Relaxed structures: Rh3Pt7

Films of Rh3Pt7 with (100) faces were cut to different thicknesses. Each has the bulk's composition, and bare surfaces. Indices refer to the conventional cell of the ordered crystal (C2/m). On the cubic axes of the simpler crystal in which Rh and Pt aren't told apart, (100) is of the type {110}. The in-plane lattice was held at the bulk's, and all atoms relaxed.

Rh3Pt7 (C2/m), relaxed in PBEsol:
{"group": "C2/m", "cell": {"a": 13.981, "b": 3.879, "c": 5.48, "beta": 101.35}, "sites": [["Pt", "2c", 0, 0, 0.5], ["Pt", "4i", 0.1, 0.5, 0.8003], ["Pt", "4i", 0.1011, 0.5, 0.3014], ["Pt", "4i", 0.1999, 0, 0.102], ["Rh", "2a", 0, 0, 0], ["Rh", "4i", 0.2011, 0, 0.5988]]}

The (100) surface of Rh3Pt7 (C2/m), 6.9 Å film, relaxed in r2SCAN:
10
Lattice="3.9016 0 0 0 5.5109 0 0 0 18.5162" pbc="T T F"
Rh 1.951 4.135 6.649
Pt 1.951 1.38 6.669
Pt 0 2.769 7.792
Pt 0 5.502 7.792
Rh 1.951 1.38 9.258
Pt 1.951 4.135 9.258
Pt 0 2.769 10.724
Pt 0 5.502 10.724
Pt 1.951 1.38 11.847
Rh 1.951 4.135 11.867

The (100) surface of Rh3Pt7 (C2/m), 6.9 Å film, relaxed in PBEsol:
10
Lattice="3.8786 0 0 0 5.4798 0 0 0 18.5162" pbc="T T F"
Pt 1.939 1.372 6.666
Rh 1.939 4.112 6.654
Pt 0 2.751 7.809
Pt 0 5.473 7.809
Rh 1.939 1.372 9.258
Pt 1.939 4.112 9.258
Pt 0 2.751 10.707
Pt 0 5.473 10.707
Pt 1.939 1.372 11.85
Rh 1.939 4.112 11.862

The (100) surface of Rh3Pt7 (C2/m), 13.7 Å film, relaxed in r2SCAN:
20
Lattice="3.9016 0 0 0 5.5109 0 0 0 25.3713" pbc="T T F"
Pt 1.951 1.385 6.647
Rh 1.951 4.143 6.624
Pt 0 2.77 7.785
Pt 0 5.505 7.785
Rh 1.951 1.375 9.283
Pt 1.951 4.134 9.253
Pt 0 2.756 10.632
Pt 0 5.506 10.644
Pt 1.951 1.367 11.988
Rh 1.951 4.146 11.991
Pt 0 2.772 13.384
Rh 0 5.504 13.381
Pt 1.951 1.383 14.739
Pt 1.951 4.144 14.727
Pt 0 0.005 16.118
Rh 0 2.764 16.089
Pt 1.951 1.37 17.587
Pt 1.951 4.145 17.586
Pt 0 2.754 18.724
Rh 0 5.507 18.748

The (100) surface of Rh3Pt7 (C2/m), 13.7 Å film, relaxed in PBEsol:
20
Lattice="3.8786 0 0 0 5.4798 0 0 0 25.3713" pbc="T T F"
Rh 1.939 4.118 6.647
Pt 1.939 1.374 6.661
Pt 0 2.752 7.819
Pt 0 5.475 7.823
Rh 1.939 1.369 9.295
Pt 1.939 4.112 9.276
Pt 0 2.741 10.641
Pt 0 5.477 10.655
Pt 1.939 1.361 11.995
Rh 1.939 4.123 11.999
Pt 0 2.755 13.376
Rh 0 5.472 13.372
Pt 1.939 1.375 14.731
Pt 1.939 4.118 14.717
Pt 0 0.004 16.095
Rh 0 2.747 16.076
Pt 1.939 4.121 17.548
Pt 1.939 1.364 17.552
Pt 0 2.742 18.71
Rh 0 5.478 18.725

The (100) surface of Rh3Pt7 (C2/m), 20.6 Å film, relaxed in r2SCAN:
30
Lattice="3.9016 0 0 0 5.5109 0 0 0 32.2263" pbc="T T F"
Pt 1.951 1.387 6.618
Rh 1.951 4.143 6.599
Pt 0 2.77 7.762
Pt 0 5.507 7.762
Pt 1.951 4.133 9.232
Rh 1.951 1.374 9.26
Pt 0 2.757 10.607
Pt 0 5.508 10.618
Pt 1.951 1.372 11.973
Rh 1.951 4.15 11.978
Rh 0 5.506 13.347
Pt 0 2.776 13.366
Pt 1.951 1.385 14.725
Pt 1.951 4.145 14.716
Pt 0 0.004 16.113
Rh 0 2.759 16.113
Pt 1.951 1.374 17.51
Pt 1.951 4.134 17.501
Rh 0 0.012 18.879
Pt 0 2.743 18.86
Rh 1.951 1.369 20.249
Pt 1.951 4.146 20.254
Pt 0 0.01 21.609
Pt 0 2.761 21.619
Pt 1.951 1.385 22.995
Rh 1.951 4.144 22.967
Pt 0 0.012 24.464
Pt 0 2.749 24.465
Rh 1.951 1.376 25.628
Pt 1.951 4.132 25.608

The (100) surface of Rh3Pt7 (C2/m), 20.6 Å film, relaxed in PBEsol:
30
Lattice="3.8786 0 0 0 5.4798 0 0 0 32.2263" pbc="T T F"
Rh 1.939 4.115 6.643
Pt 1.939 1.375 6.656
Pt 0 2.75 7.818
Pt 0 5.474 7.817
Rh 1.939 1.366 9.294
Pt 1.939 4.109 9.275
Pt 0 2.74 10.637
Pt 0 5.477 10.648
Pt 1.939 1.362 12
Rh 1.939 4.123 12.004
Pt 0 2.756 13.38
Rh 0 5.473 13.364
Pt 1.939 1.375 14.737
Pt 1.939 4.118 14.723
Pt 0 0.004 16.113
Rh 0 2.744 16.113
Pt 1.939 1.369 17.503
Pt 1.939 4.113 17.489
Pt 0 2.732 18.847
Rh 0 0.015 18.863
Rh 1.939 1.364 20.222
Pt 1.939 4.125 20.226
Pt 0 0.01 21.579
Pt 0 2.748 21.589
Rh 1.939 4.122 22.933
Pt 1.939 1.379 22.951
Pt 0 0.013 24.409
Pt 0 2.738 24.409
Rh 1.939 1.373 25.583
Pt 1.939 4.113 25.571
